Crystal record: MnPtPd2Ni4 (P4mm)

This crystal was modelled from FePtPd2Ni4 (P4mm; itself made from Ni3Fe by substitution) by replacing Fe by Mn.

How was it computed?
We optimised the atoms and lattice with plane-wave r2SCAN in our DFT code, keeping the symmetry. For comparison we relaxed it with PBEsol (VASP) and the machine-learned potential PET-OMat-S.

Computing times, on virtual CPUs of a shared Intel Xeon (Granite Rapids) server
Method | k-points | One run
r2SCAN (our DFT code) | 10×10×5 | 2.2 min on 8 CPUs
PBEsol (VASP) | 10×10×5 | not given
PET-OMat-S | n/a | under 1 s on 1 CPU
One run is the wall time to compute the 8-atom cell from scratch, at fixed geometry with those k-points, plus any analysis of its bands, orbitals and charges, which differs between methods.

r2SCAN tends to overstate a metal's moments. The formation energy's elemental references include antiferromagnetic fcc Mn. The density of states is a broadened average over interpolated bands, and can be 20% or more from the value at the Fermi level itself. The spins were started parallel, and another order may lie lower.

Where are the atoms?
data_MnPtPd2Ni4
_symmetry_space_group_name_H-M 'P4mm'
_symmetry_Int_Tables_number 99
_cell_length_a 3.728
_cell_length_b 3.728
_cell_length_c 7.357
_cell_angle_alpha 90
_cell_angle_beta 90
_cell_angle_gamma 90
loop_
_atom_site_label
_atom_site_fract_x
_atom_site_fract_y
_atom_site_fract_z
Mn1 0 0 0.4845
Ni1 0 0.5 0.2538
Ni2 0.5 0.5 0.0171
Ni3 0.5 0.5 0.4847
Pd1 0 0.5 0.7432
Pt1 0 0 0.0198

What does the calculation predict?
Property | r2SCAN | PBEsol | PET-OMat-S
Formation energy (eV/atom) | −0.124 | −0.042 | −0.081
Spin moment per atom (μB) | 1.01 | 0.74 | n/a
Volume per atom (Å³) | 12.78 | 12.35 | 12.93
Bulk modulus (GPa) | n/a | n/a | 165
Density of states at E_F (states/eV per atom) | 0.96 | 1.46 | n/a

It has no band gap in r2SCAN, and the states at the Fermi level are mainly Ni d.

What is known of its stability?
At 0 K, PET-OMat-S finds no imaginary vibration in a supercell of 32 atoms.